Tetragonal SrPt2In2 from first principles

SrPt2In2 was modelled from SrIr2In2 (I4/mmm) by replacing Ir by Pt.

Our DFT code relaxed the cell in r2SCAN, with our DFT code's soft PAW datasets, plane waves to 500 eV, Gaussian smearing of 0.1 eV. A copy was also relaxed with the hybrid HSE06 (our DFT code).

Computing times, on virtual CPUs of a shared AMD EPYC server
Method | k-points | One run
r2SCAN (our DFT code) | 9×9×9 | 48 s on 1 CPU
r2SCAN+rVV10 (our DFT code) | 9×9×9 | 29 s on 1 CPU
MS-B86bl (VASP) | 9×9×9 | not given
HSE06 (our DFT code) | 7×7×7 | 42 s on 4 CPUs
HSEsol (our DFT code) | 7×7×7 | 47 s on 4 CPUs
One run is the wall time to compute the 5-atom cell from scratch, at fixed geometry with those k-points, plus any analysis of its bands, orbitals and charges, which differs between methods.

The plasma energy is the unscreened one, from the bands' slopes on the Fermi surface, which was sampled on a fine grid of its own, and not on the k-mesh. It is not the plasmon's energy, which is shifted by transitions between bands. Among metals that have been measured, Drude fits to optical data mostly come within 10% of such values for simple and noble metals. They are up to about 40% lower for transition metals and their compounds, and lower still for strongly correlated ones. The mean over directions is a root mean square. Spin-orbit coupling can matter with Pt: in tests on metals with 5d elements, it lowered the plasma energy by 5% typically and 17% at most. The resistivity is only the part that phonons cause in a perfect, ordered crystal, by the Boltzmann equation with harmonic phonons and no thermal expansion. In tests, half of 74 compounds measured 1.1 to 2 times r2SCAN's value, or 1.2 to 2.1 times PBEsol's, in part from their defects. A quarter measured more, carbides often several times as much, and a few about a third less than was computed. Spin-orbit coupling is left out, and can matter with Pt: in tests with Ta, W, Re, Ir and Pt, leaving it out put the resistivity 4 to 36% low. The mean over directions is the inverse of the mean conductivity, and is near a polycrystal's value. HSE06 tends to make a metal's bands too wide and its moments too large, so a GGA is often nearer to measurement.

The crystal is tetragonal (I4/mmm). Its primitive cell in extended XYZ format, in Å:
5
Lattice="0 -4.4448 0 -4.4448 0 0 2.2224 -2.2224 -5.8496" pbc="T T T"
Sr 0 0 0
In -2.222 -4.445 -2.925
In 0 -2.222 -2.925
Pt -2.222 -2.222 -1.315
Pt 0 -4.445 -4.534

At 0 K, r2SCAN finds no imaginary vibration in a supercell of 135 atoms.

Method | Formation energy (eV/atom) | Volume per atom (Å³) | Resistivity from phonons at 300 K (mean over directions), in μΩ cm | Drude plasma energy (mean over directions), in eV
r2SCAN | −0.802 | 23.11 | 13.7 | 5.89
HSE06 | −0.787 | 23.25 | n/a | n/a

It has no band gap in r2SCAN. It has none in HSE06 or HSEsol either. Local-orbital BLYP in the program SIESTA disagrees on the volume per atom, giving 25.25 Å³.